Crystal record: In4Ga4As3P5 (Amm2)

In4Ga4As3P5 was built from InGaAs2 (Amm2; itself made from InAs by substitution) by replacing 62.5% of the As by P in an ordered pattern.

Method
Our DFT code relaxed the cell in r2SCAN, with our DFT code's soft PAW datasets, plane waves to 500 eV, Gaussian smearing of 0.02 eV. That geometry also served for the hybrid PBE0+D3(BJ) (our DFT code). A copy was also relaxed with PBE (our DFT code).

Computing times, on virtual CPUs of a shared Intel Xeon (Granite Rapids) server
Method | k-points | One run
r2SCAN (our DFT code) | 7×3×3 | 2.8 min on 2 CPUs
r2SCAN (VASP) | 7×3×3 | not given
PBE (our DFT code) | 7×3×3 | 3.7 min on 1 CPU
revTPSS (VASP) | 7×3×3 | not given
PBE0+D3(BJ) (our DFT code) | 4×2×2 | 3.1 min on 6 CPUs
One run is the wall time to compute the 16-atom cell from scratch, at fixed geometry with those k-points, plus any analysis of its bands, orbitals and charges, which differs between methods.

The formation energy's elemental references include orthorhombic P.

Structure
The crystal is orthorhombic (Amm2). Its primitive cell in extended XYZ format, in Å:
16
Lattice="-4.0627 0 0 0 8.1408 -5.7655 0 -8.1408 -5.7655" pbc="T T T"
Ga -2.031 4.115 -7.136
Ga 0 2.121 -4.4
Ga 0 -2.121 -4.4
Ga -2.031 -4.115 -7.136
As 0 4.169 -8.539
As 0 -4.169 -8.539
As 0 0 -3.174
P 0 0 -8.593
P -2.031 6.073 -5.824
P -2.031 2.192 -5.714
P -2.031 -2.192 -5.714
P -2.031 -6.073 -5.824
In 0 2.052 -10.076
In 0 -2.052 -10.076
In -2.031 0 -7.083
In -2.031 0 -1.549

Properties
Method | Band gap (eV) | Formation energy (eV/atom) | Volume per atom (Å³) | Harmonic-mean electron mass (m_e)
r2SCAN | 1.00 | −0.415 | 23.84 | 0.071
PBE0+D3(BJ) | 2.00 | n/a | n/a | n/a
PBE | 0.34 | −0.298 | 24.62 | 0.031

In r2SCAN the gap is direct; the valence edge is mainly P p and As p; the conduction edge is mainly Ga s, P s and In s.

Stability
At 0 K, the machine-learned potential PET-OMAD-S+D3(BJ) finds no imaginary vibration in a supercell of 64 atoms. Its r2SCAN energy of mixing from InGaAs2 and InGaP2 in the Amm2 structure is +4 meV/atom.